Relaxed structures: Cu3Al

In Cu3Al, a fraction x of the Al atoms was replaced by Ag. Every composition used one cell of 16 atoms with 4 of these sites, and the atoms and the lattice relaxed.

Cu3Al (C2/m), relaxed in r2SCAN (VASP):
{"group": "C2/m", "cell": {"a": 5.104, "b": 7.414, "c": 3.523, "beta": 133.64}, "sites": [["Al", "2b", 0, 0.5, 0], ["Cu", "2a", 0, 0, 0], ["Cu", "4h", 0, 0.2496, 0.5]]}

Cu3Al (started in C2/m), relaxed in PBEsol (VASP) (doubtful: it relaxed to a cell whose proportions differ from the given one's by over 8%):
{"group": "Immm", "cell": {"a": 3.526, "b": 3.681, "c": 7.39}, "sites": [["Al", "2c", 0, 0, 0.5], ["Cu", "2a", 0, 0, 0], ["Cu", "4j", 0, 0.5, 0.2505]]}

Cu12Al3Ag (C2/m), relaxed in r2SCAN (VASP):
{"group": "C2/m", "cell": {"a": 11.517, "b": 7.279, "c": 5.209, "beta": 115.35}, "sites": [["Ag", "2b", 0, 0.5, 0], ["Al", "2c", 0, 0, 0.5], ["Al", "4i", 0.2473, 0.5, 0.7482], ["Cu", "2a", 0, 0, 0], ["Cu", "2d", 0, 0.5, 0.5], ["Cu", "4i", 0.2471, 0, 0.7453], ["Cu", "8j", 0.1264, 0.2458, 0.3782], ["Cu", "8j", 0.1268, 0.2439, 0.8747]]}

Cu12Al3Ag (C2/m), relaxed in PBEsol (VASP) (doubtful: it relaxed to a cell whose proportions differ from the given one's by over 8%):
{"group": "C2/m", "cell": {"a": 11.475, "b": 7.274, "c": 5.187, "beta": 115.49}, "sites": [["Ag", "2b", 0, 0.5, 0], ["Al", "2c", 0, 0, 0.5], ["Al", "4i", 0.2474, 0.5, 0.7482], ["Cu", "2a", 0, 0, 0], ["Cu", "2d", 0, 0.5, 0.5], ["Cu", "4i", 0.247, 0, 0.7456], ["Cu", "8j", 0.1262, 0.2463, 0.3776], ["Cu", "8j", 0.1265, 0.2447, 0.875]]}

Cu6AlAg (Cmmm), relaxed in r2SCAN (VASP):
{"group": "Cmmm", "cell": {"a": 5.213, "b": 7.347, "c": 5.252}, "sites": [["Ag", "2b", 0, 0.5, 0], ["Al", "2d", 0, 0, 0.5], ["Cu", "2a", 0, 0, 0], ["Cu", "2c", 0, 0.5, 0.5], ["Cu", "8m", 0.25, 0.25, 0.2581]]}

Cu6AlAg (Cmmm), relaxed in PBEsol (VASP) (doubtful: it relaxed to a cell whose proportions differ from the given one's by over 8%):
{"group": "Cmmm", "cell": {"a": 5.19, "b": 7.32, "c": 5.227}, "sites": [["Ag", "2b", 0, 0.5, 0], ["Al", "2d", 0, 0, 0.5], ["Cu", "2a", 0, 0, 0], ["Cu", "2c", 0, 0.5, 0.5], ["Cu", "8m", 0.25, 0.25, 0.2572]]}

Cu12AlAg3 (Immm), relaxed in PBEsol (VASP) (doubtful: it relaxed to a cell whose proportions differ from the given one's by over 8%):
{"group": "Immm", "cell": {"a": 5.214, "b": 7.349, "c": 10.5}, "sites": [["Ag", "2a", 0, 0, 0], ["Ag", "4j", 0, 0.5, 0.2533], ["Al", "2c", 0, 0, 0.5], ["Cu", "2b", 0, 0.5, 0.5], ["Cu", "2d", 0, 0.5, 0], ["Cu", "4i", 0, 0, 0.2525], ["Cu", "16o", 0.2477, 0.2449, 0.3773]]}

Cu3Ag (C2/m), relaxed in r2SCAN (VASP):
{"group": "C2/m", "cell": {"a": 5.277, "b": 7.407, "c": 3.719, "beta": 134.44}, "sites": [["Ag", "2b", 0, 0.5, 0], ["Cu", "2a", 0, 0, 0], ["Cu", "4h", 0, 0.2492, 0.5]]}

Cu3Ag (C2/m), relaxed in PBEsol (VASP) (doubtful: it relaxed to a cell whose proportions differ from the given one's by over 8%):
{"group": "C2/m", "cell": {"a": 5.236, "b": 7.39, "c": 3.691, "beta": 134.5}, "sites": [["Ag", "2b", 0, 0.5, 0], ["Cu", "2a", 0, 0, 0], ["Cu", "4h", 0, 0.2493, 0.5]]}
